Relaxed structures: TiPO4

The amount of Ge in TiPO4 was varied, by putting it in place of one P atom in cells of 36 and 24 atoms. In each cell the atoms and the lattice relaxed.

TiPO4 (Cmcm), relaxed in PBEsol (VASP):
{"group": "Cmcm", "cell": {"a": 5.468, "b": 8.015, "c": 5.817}, "sites": [["O", "8f", 0, 0.2424, 0.0336], ["O", "8g", 0.2324, 0.4655, 0.25], ["P", "4c", 0, 0.3501, 0.25], ["Ti", "4a", 0, 0, 0]]}

Ge substituting for P in TiPO4 (Cmcm), 16.7% Ge, relaxed in PBEsol (VASP):
{"group": "C2", "cell": {"a": 13.008, "b": 8.032, "c": 8.052, "beta": 112.23}, "sites": [["Ge", "2a", 0, 0.3945, 0], ["O", "4c", 0.071, 0.491, 0.4294], ["O", "4c", 0.0765, 0.7176, 0.6521], ["O", "4c", 0.0789, 0.5223, 0.9214], ["O", "4c", 0.0874, 0.2135, 0.6794], ["O", "4c", 0.0882, 0.7877, 0.1759], ["O", "4c", 0.09, 0.273, 0.1802], ["O", "4c", 0.0944, 0.995, 0.9077], ["O", "4c", 0.097, 0.0069, 0.408], ["O", "4c", 0.2364, 0.9918, 0.7648], ["O", "4c", 0.2397, 0.0077, 0.2655], ["O", "4c", 0.2414, 0.2195, 0.9883], ["O", "4c", 0.2443, 0.7844, 0.4881], ["P", "2b", 0, 0.599, 0.5], ["P", "4c", 0.1657, 0.0996, 0.8364], ["P", "4c", 0.1665, 0.8995, 0.3327], ["Ti", "4c", 0.0821, 0.2474, 0.4228], ["Ti", "4c", 0.0864, 0.7482, 0.9134], ["Ti", "4c", 0.2461, 0.7481, 0.7489]]}

Ge substituting for P in TiPO4 (Cmcm), 25% Ge, relaxed in PBEsol (VASP):
{"group": "Imm2", "cell": {"a": 5.489, "b": 11.829, "c": 8.045}, "sites": [["Ge", "2b", 0, 0.5, 0.3534], ["O", "4c", 0.2347, 0, 0.4634], ["O", "4c", 0.2361, 0, 0.9795], ["O", "4d", 0, 0.1073, 0.2444], ["O", "4d", 0, 0.1452, 0.7601], ["O", "4d", 0, 0.3573, 0.7548], ["O", "4d", 0, 0.3821, 0.2265], ["O", "8e", 0.2304, 0.2507, 0.5321], ["P", "2a", 0, 0, 0.3509], ["P", "4d", 0, 0.2504, 0.6497], ["Ti", "4d", 0, 0.1274, 0.0047], ["Ti", "4d", 0, 0.3731, 0.0004]]}
